Relaxed structures: Fe6Co3Pt2Ni

The amount of Cu in Fe6Co3Pt2Ni was varied, by putting it in place of one Co atom (14-fold site) in cells of 48 and 24 atoms. In each cell the atoms and the lattice relaxed.

Cu substituting for Co (14-fold site) in Fe6Co3Pt2Ni (P4mm), 8.33% Cu, spin-polarized, relaxed in PBEsol:
{"group": "I4mm", "cell": {"a": 5.382, "c": 39.15}, "sites": [["Co", "2a", 0, 0, 0.2169], ["Co", "2a", 0, 0, 0.4518], ["Co", "2a", 0, 0, 0.7185], ["Co", "2a", 0, 0, 0.791], ["Co", "2a", 0, 0, 0.9478], ["Co", "4b", 0, 0.5, 0.2177], ["Co", "4b", 0, 0.5, 0.2926], ["Co", "4b", 0, 0.5, 0.4498], ["Cu", "2a", 0, 0, 0.2957], ["Fe", "8c", 0.2392, 0.2392, 0.8323], ["Fe", "8c", 0.2425, 0.2425, 0.4125], ["Fe", "8c", 0.2456, 0.2456, 0.9889], ["Fe", "8c", 0.247, 0.247, 0.2546], ["Fe", "8c", 0.2482, 0.2482, 0.6781], ["Fe", "8c", 0.2495, 0.2495, 0.5835], ["Ni", "2a", 0, 0, 0.3692], ["Ni", "2a", 0, 0, 0.8758], ["Ni", "4b", 0, 0.5, 0.3728], ["Pt", "2a", 0, 0, 0.0368], ["Pt", "2a", 0, 0, 0.1312], ["Pt", "2a", 0, 0, 0.5354], ["Pt", "2a", 0, 0, 0.6306], ["Pt", "4b", 0, 0.5, 0.0362], ["Pt", "4b", 0, 0.5, 0.1308]]}

Cu substituting for Co (14-fold site) in Fe6Co3Pt2Ni (P4mm), 8.33% Cu, spin-polarized, relaxed in r2SCAN:
{"group": "I4mm", "cell": {"a": 5.562, "c": 38.187}, "sites": [["Co", "2a", 0, 0, 0.2172], ["Co", "2a", 0, 0, 0.4509], ["Co", "2a", 0, 0, 0.717], ["Co", "2a", 0, 0, 0.7932], ["Co", "2a", 0, 0, 0.9485], ["Co", "4b", 0, 0.5, 0.2173], ["Co", "4b", 0, 0.5, 0.2941], ["Co", "4b", 0, 0.5, 0.4494], ["Cu", "2a", 0, 0, 0.2945], ["Fe", "8c", 0.2429, 0.2429, 0.8324], ["Fe", "8c", 0.2443, 0.2443, 0.4119], ["Fe", "8c", 0.2468, 0.2468, 0.9883], ["Fe", "8c", 0.2482, 0.2482, 0.5835], ["Fe", "8c", 0.2496, 0.2496, 0.1787], ["Fe", "8c", 0.2499, 0.2499, 0.7551], ["Ni", "2a", 0, 0, 0.3688], ["Ni", "2a", 0, 0, 0.8758], ["Ni", "4b", 0, 0.5, 0.3723], ["Pt", "2a", 0, 0, 0.0356], ["Pt", "2a", 0, 0, 0.1321], ["Pt", "2a", 0, 0, 0.5341], ["Pt", "2a", 0, 0, 0.6325], ["Pt", "4b", 0, 0.5, 0.0348], ["Pt", "4b", 0, 0.5, 0.1323]]}

Cu substituting for Co (14-fold site) in Fe6Co3Pt2Ni (P4mm), 16.7% Cu, spin-polarized, relaxed in PBEsol:
24
Lattice="-2.6653 2.6653 0 -2.6653 -2.6653 0 2.6653 0 19.9739" pbc="T T T"
Fe -2.665 0 0.132
Fe 0 0 0.132
Cu -1.333 -1.333 1.73
Co -1.333 1.333 1.691
Fe -2.665 0 3.324
Fe 0 0 3.324
Ni -1.333 -1.333 4.914
Ni -1.333 1.333 4.948
Fe -2.665 0 6.523
Fe 0 0 6.523
Co -1.333 -1.333 8.002
Co -1.333 1.333 8.005
Fe -2.665 0 9.57
Fe 0 0 9.57
Pt -1.333 -1.333 11.446
Pt -1.333 1.333 11.445
Fe -2.665 0 13.319
Fe 0 0 13.319
Pt -1.333 -1.333 15.191
Pt -1.333 1.333 15.193
Fe -2.665 0 17.068
Fe 0 0 17.068
Co -1.333 -1.333 18.637
Co -1.333 1.333 18.639

Cu substituting for Co (14-fold site) in Fe6Co3Pt2Ni (P4mm), 16.7% Cu, spin-polarized, relaxed in r2SCAN:
24
Lattice="-2.7659 2.7659 0 -2.7659 -2.7659 0 2.7659 0 19.3187" pbc="T T T"
Fe -2.766 0 0.149
Fe 0 0 0.149
Cu -1.383 -1.383 1.66
Co -1.383 1.383 1.68
Fe -2.766 0 3.219
Fe 0 0 3.219
Ni -1.383 -1.383 4.767
Ni -1.383 1.383 4.795
Fe -2.766 0 6.286
Fe 0 0 6.286
Co -1.383 -1.383 7.719
Co -1.383 1.383 7.725
Fe -2.766 0 9.226
Fe 0 0 9.226
Pt -1.383 -1.383 11.014
Pt -1.383 1.383 11.014
Fe -2.766 0 12.882
Fe 0 0 12.882
Pt -1.383 -1.383 14.749
Pt -1.383 1.383 14.752
Fe -2.766 0 16.536
Fe 0 0 16.536
Co -1.383 -1.383 18.019
Co -1.383 1.383 18.015
